Computed properties of Al3GaTe2SeS (P3m1)

Al3GaTe2SeS was modelled from In4Te2SeS (P3m1; itself made from InSe by substitution) by replacing In by Ga, then replacing 75% of the Ga by Al in an ordered pattern.

The geometry is from PBE+D3(BJ) (ABINIT, 20 Ha cutoff) under symmetry constraints. Single-point runs followed with G0W0@PBE (VASP).

Computing times, on virtual CPUs of a shared server
Method | k-points | One run
PBE+D3(BJ) (ABINIT) | 7×7×2 | 2 min on 2 CPUs
r2SCAN+rVV10 (VASP) | 7×7×2 | not given
HSEsol (VASP) | 4×4×1 | not given
G0W0@PBE (VASP) | 3×3×1 | not given
One run is the wall time to compute the 8-atom cell from scratch, at fixed geometry with those k-points, plus any analysis of its bands, orbitals and charges, which differs between methods.

The G0W0@PBE k-mesh misses a band edge, which was reached by a step of 0.33 eV along the PBE+D3(BJ) bands. Spin-orbit coupling is left out of the properties listed below, though the crystal holds Te. The formation energy's elemental references include the S8 molecule.

data_Al3GaTe2SeS
_symmetry_space_group_name_H-M 'P3m1'
_symmetry_Int_Tables_number 156
_cell_length_a 3.862
_cell_length_b 3.862
_cell_length_c 16.403
_cell_angle_alpha 90
_cell_angle_beta 90
_cell_angle_gamma 120
loop_
_atom_site_label
_atom_site_fract_x
_atom_site_fract_y
_atom_site_fract_z
S1 0.3333 0.6667 0.6073
Se1 0.6667 0.3333 0.1056
Ga1 0.3333 0.6667 0.3235
Al1 0.6667 0.3333 0.818
Al2 0.6667 0.3333 0.6623
Al3 0.3333 0.6667 0.1728
Te1 0.6667 0.3333 0.408
Te2 0.3333 0.6667 0.9024

Method | Band gap (eV) | Formation energy (eV/atom) | Volume per atom (Å³)
PBE+D3(BJ) | 0.69 | −0.489 | 26.48
G0W0@PBE | 1.41 | n/a | n/a

In PBE+D3(BJ) the gap is indirect; the valence edge is mainly Te p.

At 0 K, the machine-learned potential PET-OMAD-S+D3(BJ) finds no imaginary vibration in a supercell of 32 atoms. Its PBE+D3(BJ) energy of mixing from Ga4Te2SeS and Al4Te2SeS in the P3m1 structure is −22 meV/atom.